Relaxed structures: Pb3SnSSe3

One point defect at a time was put into Pb3SnSSe3: Se vacancy (site 3 of 3); Pb vacancy (site 1 of 3); S interstitial. The perfect cell has 32 atoms. Its lattice was held, and the atoms relaxed.

Pb3SnSSe3 (Pmm2), relaxed in r2SCAN (our DFT code):
{"group": "Pmm2", "cell": {"a": 4.291, "b": 6.11, "c": 8.723}, "sites": [["Pb", "1a", 0, 0, 0.9751], ["Pb", "1d", 0.5, 0.5, 0.2453], ["Pb", "1d", 0.5, 0.5, 0.7437], ["S", "1c", 0.5, 0, 0.762], ["Se", "1b", 0, 0.5, 0.0049], ["Se", "1b", 0, 0.5, 0.5052], ["Se", "1c", 0.5, 0, 0.2726], ["Sn", "1a", 0, 0, 0.4912]]}

Pb3SnSSe3 (Pmm2), relaxed in PBEsol (our DFT code):
{"group": "Pmm2", "cell": {"a": 4.244, "b": 6.03, "c": 8.509}, "sites": [["Pb", "1b", 0, 0.5, 0.9838], ["Pb", "1c", 0.5, 0, 0.2476], ["Pb", "1c", 0.5, 0, 0.7466], ["S", "1d", 0.5, 0.5, 0.7506], ["Se", "1a", 0, 0, 0.0027], ["Se", "1a", 0, 0, 0.5038], ["Se", "1d", 0.5, 0.5, 0.2645], ["Sn", "1b", 0, 0.5, 0.5004]]}

Pb3SnSSe3 (Pmm2), relaxed in HSE06 (our DFT code):
{"group": "Pmm2", "cell": {"a": 4.283, "b": 6.112, "c": 8.71}, "sites": [["Pb", "1a", 0, 0, 0.9767], ["Pb", "1d", 0.5, 0.5, 0.2472], ["Pb", "1d", 0.5, 0.5, 0.7456], ["S", "1c", 0.5, 0, 0.7607], ["Se", "1b", 0, 0.5, 0.0027], ["Se", "1b", 0, 0.5, 0.5033], ["Se", "1c", 0.5, 0, 0.2707], ["Sn", "1a", 0, 0, 0.4931]]}

Pb3SnSSe3 (Pmm2), relaxed in r2SCAN0 (our DFT code):
{"group": "Pmm2", "cell": {"a": 4.272, "b": 6.099, "c": 8.738}, "sites": [["Pb", "1a", 0, 0, 0.9747], ["Pb", "1d", 0.5, 0.5, 0.2447], ["Pb", "1d", 0.5, 0.5, 0.7432], ["S", "1c", 0.5, 0, 0.765], ["Se", "1b", 0, 0.5, 0.0039], ["Se", "1b", 0, 0.5, 0.504], ["Se", "1c", 0.5, 0, 0.2742], ["Sn", "1a", 0, 0, 0.4903]]}

Pb3SnSSe3 (Pmm2), relaxed in LDA (CP2K):
{"group": "Pmm2", "cell": {"a": 4.182, "b": 5.945, "c": 8.386}, "sites": [["Pb", "1a", 0, 0, 0.9833], ["Pb", "1d", 0.5, 0.5, 0.2465], ["Pb", "1d", 0.5, 0.5, 0.7464], ["S", "1c", 0.5, 0, 0.7523], ["Se", "1b", 0, 0.5, 0.0039], ["Se", "1b", 0, 0.5, 0.5048], ["Se", "1c", 0.5, 0, 0.2632], ["Sn", "1a", 0, 0, 0.4996]]}

A neutral Se vacancy (site 3 of 3) in Pb3SnSSe3 (Pmm2), 32-atom cell, relaxed in r2SCAN (our DFT code):
{"group": "Fmm2", "cell": {"a": 12.22, "b": 17.162, "c": 17.445}, "sites": [["Pb", "8b", 0.25, 0.25, 0.2472], ["Pb", "8b", 0.25, 0.25, 0.4957], ["Pb", "8c", 0, 0.0984, 0.1307], ["Pb", "8c", 0, 0.1196, 0.619], ["Pb", "8d", 0.2495, 0, 0.7443], ["Pb", "8d", 0.2496, 0, 0.4956], ["S", "4a", 0, 0, 0.0068], ["S", "4a", 0, 0, 0.5107], ["S", "8c", 0, 0.2342, 0.4824], ["Se", "4a", 0, 0, 0.7526], ["Se", "8c", 0, 0.2495, 0.7623], ["Se", "16e", 0.2478, 0.127, 0.877], ["Se", "16e", 0.2498, 0.123, 0.1269], ["Sn", "8c", 0, 0.1307, 0.3751], ["Sn", "8c", 0, 0.1347, 0.8768]]}

A neutral Se vacancy (site 3 of 3) in Pb3SnSSe3 (Pmm2), 32-atom cell, relaxed in PBEsol (our DFT code):
{"group": "Fmm2", "cell": {"a": 12.06, "b": 16.975, "c": 17.019}, "sites": [["Pb", "8b", 0.25, 0.25, 0.2478], ["Pb", "8b", 0.25, 0.25, 0.4978], ["Pb", "8c", 0, 0.1011, 0.1309], ["Pb", "8c", 0, 0.1212, 0.6215], ["Pb", "8d", 0.2465, 0, 0.2467], ["Pb", "8d", 0.2479, 0, 0.4964], ["S", "4a", 0, 0, 0.0025], ["S", "4a", 0, 0, 0.5056], ["S", "8c", 0, 0.2363, 0.4866], ["Se", "4a", 0, 0, 0.7551], ["Se", "8c", 0, 0.2499, 0.7582], ["Se", "16e", 0.2478, 0.127, 0.8747], ["Se", "16e", 0.249, 0.1228, 0.1245], ["Sn", "8c", 0, 0.1289, 0.3776], ["Sn", "8c", 0, 0.1321, 0.8784]]}

A neutral Se vacancy (site 3 of 3) in Pb3SnSSe3 (Pmm2), 32-atom cell, relaxed in HSE06 (our DFT code):
{"group": "Fmm2", "cell": {"a": 12.224, "b": 17.132, "c": 17.42}, "sites": [["Pb", "8b", 0.25, 0.25, 0.2483], ["Pb", "8b", 0.25, 0.25, 0.496], ["Pb", "8c", 0, 0.0993, 0.1311], ["Pb", "8c", 0, 0.1177, 0.621], ["Pb", "8d", 0.2493, 0, 0.4966], ["Pb", "8d", 0.2498, 0, 0.2444], ["S", "4a", 0, 0, 0.008], ["S", "4a", 0, 0, 0.5091], ["S", "8c", 0, 0.2378, 0.4813], ["Se", "4a", 0, 0, 0.7487], ["Se", "8c", 0, 0.2497, 0.7613], ["Se", "16e", 0.2487, 0.1265, 0.8763], ["Se", "16e", 0.2495, 0.1235, 0.1261], ["Sn", "8c", 0, 0.1314, 0.3759], ["Sn", "8c", 0, 0.1369, 0.8785]]}

A neutral Se vacancy (site 3 of 3) in Pb3SnSSe3 (Pmm2), 32-atom cell, relaxed in r2SCAN0 (our DFT code):
{"group": "Fmm2", "cell": {"a": 12.198, "b": 17.09, "c": 17.476}, "sites": [["Pb", "8b", 0.25, 0.25, 0.2468], ["Pb", "8b", 0.25, 0.25, 0.4946], ["Pb", "8c", 0, 0.0981, 0.1317], ["Pb", "8c", 0, 0.1173, 0.6208], ["Pb", "8d", 0.2493, 0, 0.7428], ["Pb", "8d", 0.2498, 0, 0.4952], ["S", "4a", 0, 0, 0.0102], ["S", "4a", 0, 0, 0.5114], ["S", "8c", 0, 0.2363, 0.4785], ["Se", "4a", 0, 0, 0.7465], ["Se", "8c", 0, 0.2493, 0.7633], ["Se", "16e", 0.2487, 0.1271, 0.8779], ["Se", "16e", 0.25, 0.123, 0.1277], ["Sn", "8c", 0, 0.131, 0.3739], ["Sn", "8c", 0, 0.1386, 0.8791]]}

A neutral Se vacancy (site 3 of 3) in Pb3SnSSe3 (Pmm2), 32-atom cell, relaxed in LDA (CP2K):
{"group": "Fmm2", "cell": {"a": 11.889, "b": 16.729, "c": 16.772}, "sites": [["Pb", "8b", 0.25, 0.25, 0.2476], ["Pb", "8b", 0.25, 0.25, 0.4977], ["Pb", "8c", 0, 0.1014, 0.1292], ["Pb", "8c", 0, 0.1212, 0.6218], ["Pb", "8d", 0.2452, 0, 0.2459], ["Pb", "8d", 0.2479, 0, 0.4967], ["S", "4a", 0, 0, 0.0002], ["S", "4a", 0, 0, 0.5066], ["S", "8c", 0, 0.2372, 0.488], ["Se", "4a", 0, 0, 0.755], ["Se", "8c", 0, 0.2486, 0.2572], ["Se", "16e", 0.2473, 0.1268, 0.8754], ["Se", "16e", 0.2494, 0.1228, 0.1251], ["Sn", "8c", 0, 0.1286, 0.3784], ["Sn", "8c", 0, 0.1321, 0.8777]]}

A neutral Pb vacancy (site 1 of 3) in Pb3SnSSe3 (Pmm2), 32-atom cell, relaxed in r2SCAN (our DFT code):
{"group": "Fmm2", "cell": {"a": 12.22, "b": 17.162, "c": 17.445}, "sites": [["Pb", "4a", 0, 0, 0.5003], ["Pb", "8c", 0, 0.2466, 0.9894], ["Pb", "16e", 0.2407, 0.1226, 0.8766], ["Pb", "16e", 0.2462, 0.123, 0.122], ["S", "8c", 0, 0.1373, 0.374], ["S", "8c", 0, 0.1384, 0.8677], ["Se", "8b", 0.25, 0.25, 0.0015], ["Se", "8b", 0.25, 0.25, 0.2516], ["Se", "8c", 0, 0.1184, 0.628], ["Se", "8c", 0, 0.1229, 0.1389], ["Se", "8d", 0.2488, 0, 0.0001], ["Se", "8d", 0.2491, 0, 0.7516], ["Sn", "4a", 0, 0, 0.2399], ["Sn", "4a", 0, 0, 0.738], ["Sn", "8c", 0, 0.2435, 0.2643]]}

A neutral Pb vacancy (site 1 of 3) in Pb3SnSSe3 (Pmm2), 32-atom cell, relaxed in PBEsol (our DFT code):
{"group": "Fmm2", "cell": {"a": 12.06, "b": 16.975, "c": 17.019}, "sites": [["Pb", "4a", 0, 0, 0.4965], ["Pb", "8c", 0, 0.2473, 0.9914], ["Pb", "16e", 0.2438, 0.1233, 0.877], ["Pb", "16e", 0.2473, 0.1226, 0.123], ["S", "8c", 0, 0.1304, 0.3726], ["S", "8c", 0, 0.1354, 0.8658], ["Se", "8b", 0.25, 0.25, 0.0016], ["Se", "8b", 0.25, 0.25, 0.251], ["Se", "8c", 0, 0.122, 0.6311], ["Se", "8c", 0, 0.1255, 0.1354], ["Se", "8d", 0.2488, 0, 0.0001], ["Se", "8d", 0.2499, 0, 0.2518], ["Sn", "4a", 0, 0, 0.245], ["Sn", "4a", 0, 0, 0.7491], ["Sn", "8c", 0, 0.2468, 0.2571]]}

A neutral Pb vacancy (site 1 of 3) in Pb3SnSSe3 (Pmm2), 32-atom cell, relaxed in HSE06 (our DFT code):
{"group": "Fmm2", "cell": {"a": 12.224, "b": 17.132, "c": 17.42}, "sites": [["Pb", "4a", 0, 0, 0.504], ["Pb", "8c", 0, 0.2461, 0.9884], ["Pb", "16e", 0.2423, 0.1227, 0.8762], ["Pb", "16e", 0.2466, 0.1231, 0.1219], ["S", "8c", 0, 0.1386, 0.3728], ["S", "8c", 0, 0.1406, 0.8659], ["Se", "8b", 0.25, 0.25, 0.0001], ["Se", "8b", 0.25, 0.25, 0.252], ["Se", "8c", 0, 0.1195, 0.6285], ["Se", "8c", 0, 0.1245, 0.1416], ["Se", "8d", 0.2488, 0, 0.751], ["Se", "8d", 0.2498, 0, 0.0009], ["Sn", "4a", 0, 0, 0.2412], ["Sn", "4a", 0, 0, 0.7377], ["Sn", "8c", 0, 0.2432, 0.2646]]}

A neutral Pb vacancy (site 1 of 3) in Pb3SnSSe3 (Pmm2), 32-atom cell, relaxed in LDA (CP2K):
{"group": "Fmm2", "cell": {"a": 11.889, "b": 16.729, "c": 16.772}, "sites": [["Pb", "4a", 0, 0, 0.4957], ["Pb", "8c", 0, 0.2478, 0.9911], ["Pb", "16e", 0.245, 0.1233, 0.8772], ["Pb", "16e", 0.2475, 0.1228, 0.1229], ["S", "8c", 0, 0.128, 0.3735], ["S", "8c", 0, 0.1353, 0.8668], ["Se", "8b", 0.25, 0.25, 0.0018], ["Se", "8b", 0.25, 0.25, 0.2514], ["Se", "8c", 0, 0.1229, 0.6314], ["Se", "8c", 0, 0.1263, 0.1338], ["Se", "8d", 0.2486, 0, 0.0006], ["Se", "8d", 0.2499, 0, 0.2521], ["Sn", "4a", 0, 0, 0.2458], ["Sn", "4a", 0, 0, 0.7509], ["Sn", "8c", 0, 0.2478, 0.2546]]}

A neutral S interstitial in Pb3SnSSe3 (Pmm2), 32-atom cell, relaxed in r2SCAN (our DFT code):
33
Lattice="-8.5812 6.1098 0 8.5812 6.1098 0 0 6.1098 -8.7226" pbc="T T T"
Pb -0.005 6.151 -8.643
Se -0.026 9.147 -8.646
Se 4.313 9.147 -8.646
Se -4.258 9.178 -8.584
Pb -0.173 12.235 -8.649
Pb 4.46 12.235 -8.649
Pb -4.289 12.26 -8.643
Se -0.037 15.288 -8.584
Se -2.111 6.211 -6.573
Se -6.438 12.234 -6.625
Se -2.184 12.32 -6.573
Pb 2.143 9.088 -6.452
Pb -6.438 9.194 -6.475
Pb -2.153 9.224 -6.473
Pb 6.44 9.224 -6.473
Se 2.143 12.251 -6.334
Sn -4.446 6.228 -4.26
Sn -0.317 6.177 -4.264
Se -4.281 8.966 -4.284
Sn -3.977 12.287 -4.264
Sn 0.152 12.338 -4.26
Se -0.013 15.076 -4.284
Se 0.056 8.927 -4.239
Se 4.231 8.927 -4.239
S 2.143 5.716 -3.189
S -6.438 6.328 -2.372
Pb 2.143 9.455 -2.157
Pb 2.143 3.018 -2.095
S -2.042 6.284 -2.126
S 6.329 6.284 -2.126
Pb -2.126 9.107 -2.096
Pb 6.412 9.107 -2.096
S 2.143 6.797 -1.454

A neutral S interstitial in Pb3SnSSe3 (Pmm2), 32-atom cell, relaxed in PBEsol (our DFT code):
33
Lattice="-8.4875 6.0299 0 8.4875 6.0299 0 0 6.0299 -8.5094" pbc="T T T"
Pb 0.025 6.043 -8.46
Pb -0.17 12.037 -8.454
Pb 4.41 12.037 -8.454
Pb -4.273 12.073 -8.46
Se -4.211 9.029 -8.424
Se -0.025 8.994 -8.425
Se -4.222 15.024 -8.425
Se -0.036 15.059 -8.424
Se 2.12 6.033 -6.36
Se -2.143 6.097 -6.324
Pb -6.367 9.043 -6.319
Pb 2.12 9.024 -6.294
Pb -2.138 9.096 -6.298
Pb 6.378 9.096 -6.298
Se -2.105 12.127 -6.324
Se 2.12 12.068 -6.29
Sn -0.272 6.1 -4.194
Se -4.247 8.932 -4.191
Se 0.02 8.928 -4.159
Se 4.22 8.928 -4.159
Sn -3.975 12.13 -4.194
Se -0.001 14.962 -4.191
Sn -4.306 6.12 -4.142
Sn 0.058 12.15 -4.142
S 2.12 5.607 -3.076
S -2.175 6.146 -2.156
S 6.415 6.146 -2.156
S -6.367 6.216 -2.191
Pb -2.127 3.03 -2.057
Pb -2.12 9.06 -2.057
Pb 2.12 9.365 -2.089
Pb 2.12 2.96 -2.018
S 2.12 6.715 -1.351

A neutral S interstitial in Pb3SnSSe3 (Pmm2), 32-atom cell, relaxed in HSE06 (our DFT code):
33
Lattice="-8.566 6.1121 0 8.566 6.1121 0 0 6.1121 -8.71" pbc="T T T"
Pb -0.016 6.159 -8.624
Se -4.246 9.196 -8.578
Se -0.019 9.163 -8.636
Se 4.298 9.163 -8.636
Pb -4.271 12.271 -8.624
Pb -0.178 12.251 -8.637
Pb 4.457 12.251 -8.637
Se -0.04 15.308 -8.578
Se -2.105 6.199 -6.55
Se -6.426 12.227 -6.602
Se -2.181 12.311 -6.55
Pb -6.426 9.185 -6.473
Pb -2.146 9.214 -6.469
Pb 6.425 9.214 -6.469
Pb 2.14 9.101 -6.45
Se 2.14 12.242 -6.314
Sn -4.426 6.227 -4.256
Sn -0.27 6.183 -4.281
Se -4.279 9 -4.282
Sn -4.017 12.295 -4.281
Sn 0.14 12.34 -4.256
Se -0.008 15.112 -4.282
Se 0.055 8.97 -4.233
Se 4.225 8.97 -4.233
S 2.14 5.699 -3.114
S -6.426 6.304 -2.365
Pb 2.14 9.476 -2.153
S -2.017 6.247 -2.137
S 6.296 6.247 -2.137
Pb -6.426 9.092 -2.103
Pb -2.123 9.092 -2.103
Pb 6.403 9.092 -2.103
S 2.14 6.833 -1.43

A neutral S interstitial in Pb3SnSSe3 (Pmm2), 32-atom cell, relaxed in r2SCAN0 (our DFT code):
33
Lattice="-8.5449 6.0992 0 8.5449 6.0992 0 0 6.0992 -8.7381" pbc="T T T"
Pb -0.016 6.161 -8.654
Se -0.032 9.161 -8.677
Se 4.301 9.161 -8.677
Pb -4.26 12.26 -8.654
Se -4.255 9.187 -8.569
Pb -0.145 12.246 -8.632
Pb 4.414 12.246 -8.632
Se -0.021 15.286 -8.569
Se -6.411 12.215 -6.68
Se -2.072 6.249 -6.637
Se -2.204 12.348 -6.637
Pb 2.134 9.044 -6.48
Pb -6.411 9.187 -6.484
Pb -2.139 9.204 -6.51
Pb 6.408 9.204 -6.51
Se 2.134 12.231 -6.261
Sn -0.313 6.144 -4.265
Sn -4.445 6.203 -4.253
Se -4.251 8.902 -4.269
Sn -3.963 12.243 -4.265
Sn 0.169 12.303 -4.253
Se -0.026 15.001 -4.269
Se 0.081 8.844 -4.247
Se 4.188 8.844 -4.247
S 2.134 5.71 -3.204
S -6.411 6.317 -2.411
Pb 2.134 9.418 -2.19
S -1.909 6.306 -2.081
S 6.178 6.306 -2.081
Pb -6.411 9.096 -2.134
Pb -2.095 9.072 -2.101
Pb 6.363 9.072 -2.101
S 2.134 6.803 -1.503

A neutral S interstitial in Pb3SnSSe3 (Pmm2), 32-atom cell, relaxed in LDA (CP2K):
33
Lattice="-8.3646 5.9445 0 8.3646 5.9445 0 0 5.9445 -8.3859" pbc="T T T"
Pb 0.025 5.963 -8.337
Se -4.147 8.907 -8.306
Se -0.021 8.87 -8.313
Pb -4.211 11.908 -8.337
Pb -0.167 11.875 -8.323
Pb 4.346 11.875 -8.323
Se -4.165 14.815 -8.313
Se -0.039 14.851 -8.306
Se 2.089 5.947 -6.269
Se -2.102 5.995 -6.23
Pb -6.275 8.912 -6.232
Pb 2.089 8.904 -6.211
Pb -2.107 8.957 -6.218
Pb 6.286 8.957 -6.218
Se -2.084 11.939 -6.23
Se 2.089 11.89 -6.201
Sn -4.228 6.027 -4.082
Sn -0.239 6.019 -4.136
Se -4.18 8.833 -4.139
Se 0.019 8.841 -4.109
Se 4.16 8.841 -4.109
Sn -3.947 11.964 -4.136
Sn 0.042 11.972 -4.082
Se -0.006 14.778 -4.139
S 2.089 5.481 -2.989
S -6.275 6.098 -2.148
S -2.139 6.05 -2.119
S 6.318 6.05 -2.119
Pb 2.089 9.219 -2.058
Pb -2.094 2.99 -2.027
Pb -6.275 8.83 -1.987
Pb -2.092 8.934 -2.027
S 2.089 6.625 -1.302
